Computed properties of Mg2Sc6FeCo3 (I4mm)

Mg2Sc6FeCo3 was derived from MgSc3Ru2 (P4/mmm) by replacing Ru by Co, then replacing 25% of the Co by Fe in an ordered pattern.

Structure relaxed by r2SCAN in our DFT code. Also run on that structure: PBEsol+SOC (VASP). Relaxed separately: PBEsol (our DFT code).

Computing times, on virtual CPUs of a shared AMD EPYC server
Method | k-points | One run
r2SCAN (our DFT code) | 7×7×7 | 3.2 min on 2 CPUs
PBEsol (our DFT code) | 7×7×7 | 2.8 min on 1 CPU
PBEsol+SOC (VASP) | 7×7×7 | not given
One run is the wall time to compute the 12-atom cell from scratch, at fixed geometry with those k-points, plus any analysis of its bands, orbitals and charges, which differs between methods.

r2SCAN tends to overstate a metal's moments. Bulk Mg2Sc6FeCo3 was computed with parallel spins. At its relaxed geometry under PBEsol, one antiparallel start ends within 15 meV per magnetic atom, so the true order is left open. That test may not hold for r2SCAN, which finds much larger moments.

Property | r2SCAN | PBEsol | PBEsol+SOC
Formation energy (eV/atom) | −0.202 | −0.242 | n/a
Spin moment per atom (μB) | 0.11 | 0.04 | 0.00
Volume per atom (Å³) | 18.31 | 17.31 | n/a
Bulk modulus (GPa) | n/a | 78 | n/a

It has no band gap in r2SCAN.

At 0 K, PBEsol finds no imaginary vibration at the zone centre.

The crystal is tetragonal (I4mm). Its primitive cell in fractional coordinates:
a, b, c = 4.497, 4.497, 11.321 Å; α, β, γ = 101.46°, 101.46°, 90°
Mg 0.2496 0.7496 0.4993
Mg 0.7502 0.2502 0.5004
Sc 0.0008 0.0008 0.0017
Sc 0.5008 0.5008 0.0017
Sc 0.1408 0.1408 0.2816
Sc 0.6408 0.6408 0.2816
Sc 0.3587 0.3587 0.7175
Sc 0.8587 0.8587 0.7175
Fe 0.0754 0.5754 0.1509
Co 0.574 0.074 0.148
Co 0.425 0.925 0.8501
Co 0.9249 0.4249 0.8498